Relaxed structures: PtPdTe2Se2

A uniaxial stress strained PtPdTe2Se2 along [010]. Positive strain is tensile. Indices refer to the conventional cell of the ordered crystal (Pm). On the hexagonal axes of the simpler crystal in which Pd and Pt aren't told apart, [010] is of the type <11-20>. The atoms and the rest of the lattice relaxed, so that the only stress is the imposed one.

PtPdTe2Se2 (Pm), -1.2% uniaxial strain along [010], relaxed in PBEsol (VASP):
{"group": "Pm", "cell": {"a": 4.931, "b": 3.862, "c": 6.795, "beta": 90.47}, "sites": [["Pd", "1a", 0.0118, 0, 0.8328], ["Pt", "1b", 0.0084, 0.5, 0.3337], ["Se", "1a", 0.2668, 0, 0.1713], ["Se", "1b", 0.2598, 0.5, 0.6638], ["Te", "1a", 0.7228, 0, 0.4981], ["Te", "1b", 0.7302, 0.5, 0.0003]]}

PtPdTe2Se2 (Pm), +1.2% uniaxial strain along [010], relaxed in PBEsol (VASP):
{"group": "Pm", "cell": {"a": 4.883, "b": 3.956, "c": 6.745, "beta": 90.4}, "sites": [["Pd", "1a", 0.0119, 0, 0.1673], ["Pt", "1b", 0.0084, 0.5, 0.6661], ["Se", "1a", 0.2658, 0, 0.8282], ["Se", "1b", 0.2582, 0.5, 0.3355], ["Te", "1a", 0.7237, 0, 0.5026], ["Te", "1b", 0.732, 0.5, 0.0003]]}

PtPdTe2Se2 (Pm), +2.4% uniaxial strain along [010], relaxed in PBEsol (VASP):
{"group": "Pm", "cell": {"a": 4.859, "b": 4.003, "c": 6.72, "beta": 90.84}, "sites": [["Pd", "1a", 0.0119, 0, 0.1673], ["Pt", "1b", 0.0083, 0.5, 0.666], ["Se", "1a", 0.2653, 0, 0.8283], ["Se", "1b", 0.2576, 0.5, 0.3354], ["Te", "1a", 0.7242, 0, 0.5026], ["Te", "1b", 0.7327, 0.5, 0.0005]]}

PtPdTe2Se2 (Pm), +2.4% uniaxial strain along [010], other dimensions held, relaxed in PBEsol (VASP):
{"group": "Pm", "cell": {"a": 4.909, "b": 4.003, "c": 6.771, "beta": 90.07}, "sites": [["Pd", "1a", 0.0116, 0, 0.8327], ["Pt", "1b", 0.008, 0.5, 0.3341], ["Se", "1a", 0.2626, 0, 0.1745], ["Se", "1b", 0.2546, 0.5, 0.6663], ["Te", "1a", 0.727, 0, 0.4947], ["Te", "1b", 0.7362, 0.5, 0.9976]]}
